Computed properties of AlIn3Te8 (Cm)

AlIn3Te8 was derived from InSe2 (C2/m) by replacing 25% of the In by Al in an ordered pattern, then replacing Se by Te.

Our DFT code relaxed the cell in r2SCAN+D3(BJ), with our DFT code's soft PAW datasets, plane waves to 500 eV, Gaussian smearing of 0.1 eV. That geometry also served for optPBE-vdW (VASP). A copy was also relaxed with rVV10 (our DFT code).

Computing times, on virtual CPUs of a shared Intel Xeon server
Method | k-points | One run
r2SCAN+D3(BJ) (our DFT code) | 9×5×9 | 3.6 min on 12 CPUs
r2SCAN+D3(BJ) (VASP) | 9×5×9 | not given
rVV10 (our DFT code) | 9×5×9 | 1.9 min on 12 CPUs
optPBE-vdW (VASP) | 9×5×9 | not given
r2SCAN+D3(BJ)+SOC (our DFT code) | 9×5×9 | 5.3 min on 16 CPUs
One run is the wall time to compute the 12-atom cell from scratch, at fixed geometry with those k-points, plus any analysis of its bands, orbitals and charges, which differs between methods.

optPBE-vdW is a nonlocal van der Waals functional whose exchange was fitted to molecular dimers. The density of states is a broadened average over interpolated bands, and can be 20% or more from the value at the Fermi level itself.

The crystal is monoclinic (Cm). Its primitive cell in POSCAR format:
AlIn3Te8
1.0
0 4.14 0
7.7359 0 0.0624
-2.6544 -2.07 -11.9267
Te Al In
8 1 3
Direct
0.5641 0.886 0.1282
0.0634 0.3841 0.1267
0.9336 0.6307 0.8672
0.4302 0.0953 0.8604
0.8 0.1858 0.6
0.3029 0.7002 0.6058
0.7035 0.3105 0.407
0.2029 0.8087 0.4059
0.8737 0.8845 0.7475
0.3757 0.3902 0.7514
0.6244 0.6114 0.2488
0.1256 0.1127 0.2512

Property | Method and value
Formation energy (eV/atom) | r2SCAN+D3(BJ) gives −0.282, rVV10 gives −0.167
Volume per atom (Å³) | r2SCAN+D3(BJ) gives 31.77, rVV10 gives 32.66
Density of states within 0.4 eV of E_F (states/eV per atom) | r2SCAN+D3(BJ) gives 0.17, rVV10 gives 0.36, optPBE-vdW gives 0.25

It has no band gap in r2SCAN+D3(BJ), and the states at the Fermi level are mainly Te p.